Relaxed structures: ScPb2VO6

In ScPb2VO6, every Sc atom was replaced by Al or In. Each began in the structure of ScPb2VO6, and the atoms and the lattice relaxed within its symmetry.

InPb2VO6 (Amm2), held on the lattice of ScPb2VO6, relaxed in LDA (VASP):
{"group": "Amm2", "cell": {"a": 7.538, "b": 5.761, "c": 5.955}, "sites": [["In", "2b", 0.5, 0, 0.5075], ["O", "4c", 0.2203, 0, 0.5701], ["O", "4d", 0, 0.2347, 0.2975], ["O", "4e", 0.5, 0.2253, 0.7929], ["Pb", "4c", 0.2607, 0, 0.9593], ["V", "2a", 0, 0, 0.467]]}
